Relaxed structures: CaSO4

One point defect at a time was put into CaSO4: O vacancy (site 1 of 3); S vacancy; Ca vacancy. The perfect cell has 24 atoms. Its lattice was held, and the atoms relaxed.

A neutral O vacancy (site 1 of 3) in CaSO4 (Pmn21), 24-atom cell, relaxed in PBEsol:
23
Lattice="0 4.7405 4.7037 0 -4.7405 4.7037 6.8673 0 0" pbc="T T T"
Ca 0.017 0.671 1.192
O 3.427 1.464 2.599
O 5.664 -0.891 2.84
O 1.184 -0.908 2.89
O 6.836 -3.031 3.06
O 6.859 1.707 3.203
S 6.838 -1.6 3.431
S 6.666 3.207 3.448
Ca 3.438 -0.713 3.462
O 6.816 -1.493 4.914
O 0.122 3.302 4.952
O 2.27 -3.845 5.214
O 4.654 -3.821 5.242
O 2.384 0.867 5.161
O 4.75 0.875 5.284
O 3.439 -1.705 5.528
O 3.534 2.999 5.498
Ca 0.151 0.838 5.608
S 3.457 -3.161 5.815
S 3.541 1.55 5.809
O 3.454 1.419 7.291
O 0.971 -0.826 7.444
Ca 3.128 -0.728 8.182

A neutral S vacancy in CaSO4 (Pmn21), 24-atom cell, spin-polarized, relaxed in PBEsol:
23
Lattice="0 4.7405 4.7037 0 -4.7405 4.7037 6.8673 0 0" pbc="T T T"
O 2.392 0.801 0.893
O 4.475 0.801 0.893
Ca 0 0.815 1.164
O 3.434 1.957 2.318
O 1.187 -0.91 2.903
O 5.68 -0.91 2.903
Ca 3.434 -0.338 2.905
O 0 -3.041 3.165
O 0 1.767 3.233
S 0 -1.59 3.477
S 0 3.225 3.518
O 0 -1.499 4.969
O 0 3.369 5.001
O 3.434 -2.24 5.071
O 2.24 0.854 5.054
O 4.628 0.854 5.054
O 3.434 2.93 5.559
S 3.434 1.448 5.716
Ca 0 0.678 5.81
O 3.434 1.219 7.169
O 1.197 -0.853 7.629
O 5.67 -0.853 7.629
Ca 3.434 -0.601 8.393

A neutral Ca vacancy in CaSO4 (Pmn21), 24-atom cell, spin-polarized, relaxed in PBEsol:
23
Lattice="0 4.7405 4.7037 0 -4.7405 4.7037 6.8673 0 0" pbc="T T T"
Ca 0 0.528 0.974
O 3.434 1.238 2.612
O 1.194 -0.945 2.82
O 5.673 -0.945 2.82
O 0 1.657 2.961
O 0 -3.031 3.293
S 0 3.058 3.421
S 0 -1.551 3.472
Ca 3.434 -0.761 3.616
O 0 -1.311 4.932
O 0 3.026 4.918
O 3.434 3.01 5.058
O 2.215 -3.692 5.225
O 4.652 -3.692 5.225
O 2.244 0.885 5.254
O 4.623 0.885 5.254
O 3.434 -1.693 5.701
S 3.434 1.675 5.694
S 3.434 -3.173 5.887
Ca 0 0.728 5.941
O 3.434 1.876 7.155
O 1.166 -0.913 7.621
O 5.702 -0.913 7.621
